Relaxed structures: Sr2NiAuAl4

Biaxial strain was applied to Sr2NiAuAl4 in the (001) plane. Positive strain is tensile. Indices refer to the conventional cell of the ordered crystal (Amm2). The atoms and the rest of the lattice relaxed, so that the only stress is the imposed one.

Sr2NiAuAl4 (Amm2), relaxed in PBEsol (VASP):
{"group": "Amm2", "cell": {"a": 7.269, "b": 4.147, "c": 11.396}, "sites": [["Al", "4c", 0.1785, 0, 0.7201], ["Al", "4c", 0.294, 0, 0.3675], ["Au", "2b", 0.5, 0, 0.8204], ["Ni", "2a", 0, 0, 0.2653], ["Sr", "2a", 0, 0, 0.9988], ["Sr", "2b", 0.5, 0, 0.0944]]}

Sr2NiAuAl4 (Amm2), -1% biaxial strain in the (001) plane, relaxed in r2SCAN (VASP):
{"group": "Amm2", "cell": {"a": 7.24, "b": 4.127, "c": 11.667}, "sites": [["Al", "4c", 0.1776, 0, 0.7235], ["Al", "4c", 0.2942, 0, 0.3639], ["Au", "2b", 0.5, 0, 0.8211], ["Ni", "2a", 0, 0, 0.2649], ["Sr", "2a", 0, 0, 0.9998], ["Sr", "2b", 0.5, 0, 0.0935]]}

Sr2NiAuAl4 (Amm2), -1% biaxial strain in the (001) plane, relaxed in PBEsol (VASP):
{"group": "Amm2", "cell": {"a": 7.197, "b": 4.105, "c": 11.48}, "sites": [["Al", "4c", 0.1793, 0, 0.7192], ["Al", "4c", 0.2932, 0, 0.3684], ["Au", "2b", 0.5, 0, 0.8213], ["Ni", "2a", 0, 0, 0.2645], ["Sr", "2a", 0, 0, 0.9985], ["Sr", "2b", 0.5, 0, 0.0947]]}

Sr2NiAuAl4 (Amm2), -2% biaxial strain in the (001) plane, relaxed in r2SCAN (VASP):
{"group": "Amm2", "cell": {"a": 7.167, "b": 4.085, "c": 11.748}, "sites": [["Al", "4c", 0.1784, 0, 0.7225], ["Al", "4c", 0.2932, 0, 0.3648], ["Au", "2b", 0.5, 0, 0.8222], ["Ni", "2a", 0, 0, 0.264], ["Sr", "2a", 0, 0, 0.9995], ["Sr", "2b", 0.5, 0, 0.0939]]}

Sr2NiAuAl4 (Amm2), -2% biaxial strain in the (001) plane, relaxed in PBEsol (VASP):
{"group": "Amm2", "cell": {"a": 7.124, "b": 4.064, "c": 11.56}, "sites": [["Al", "4c", 0.1802, 0, 0.7184], ["Al", "4c", 0.292, 0, 0.3691], ["Au", "2b", 0.5, 0, 0.8222], ["Ni", "2a", 0, 0, 0.2637], ["Sr", "2a", 0, 0, 0.9985], ["Sr", "2b", 0.5, 0, 0.0949]]}

Sr2NiAuAl4 (Amm2), -3% biaxial strain in the (001) plane, relaxed in r2SCAN (VASP):
{"group": "Amm2", "cell": {"a": 7.094, "b": 4.044, "c": 11.836}, "sites": [["Al", "4c", 0.1795, 0, 0.7216], ["Al", "4c", 0.2918, 0, 0.3656], ["Au", "2b", 0.5, 0, 0.8231], ["Ni", "2a", 0, 0, 0.2632], ["Sr", "2a", 0, 0, 0.9995], ["Sr", "2b", 0.5, 0, 0.0941]]}

Sr2NiAuAl4 (Amm2), -3% biaxial strain in the (001) plane, relaxed in PBEsol (VASP):
{"group": "Amm2", "cell": {"a": 7.051, "b": 4.022, "c": 11.661}, "sites": [["Al", "4c", 0.1812, 0, 0.7177], ["Al", "4c", 0.2904, 0, 0.3696], ["Au", "2b", 0.5, 0, 0.8232], ["Ni", "2a", 0, 0, 0.2627], ["Sr", "2a", 0, 0, 0.9988], ["Sr", "2b", 0.5, 0, 0.0949]]}

Sr2NiAuAl4 (Amm2), -3% biaxial strain in the (001) plane, other dimensions held, relaxed in r2SCAN (VASP):
{"group": "Amm2", "cell": {"a": 7.094, "b": 4.044, "c": 11.585}, "sites": [["Al", "4c", 0.1793, 0, 0.7203], ["Al", "4c", 0.2922, 0, 0.3671], ["Au", "2b", 0.5, 0, 0.8223], ["Ni", "2a", 0, 0, 0.2637], ["Sr", "2a", 0, 0, 0.9993], ["Sr", "2b", 0.5, 0, 0.0941]]}

Sr2NiAuAl4 (Amm2), -3% biaxial strain in the (001) plane, other dimensions held, relaxed in PBEsol (VASP):
{"group": "Amm2", "cell": {"a": 7.051, "b": 4.022, "c": 11.396}, "sites": [["Al", "4c", 0.1811, 0, 0.7161], ["Al", "4c", 0.291, 0, 0.3715], ["Au", "2b", 0.5, 0, 0.8225], ["Ni", "2a", 0, 0, 0.2633], ["Sr", "2a", 0, 0, 0.9981], ["Sr", "2b", 0.5, 0, 0.0952]]}
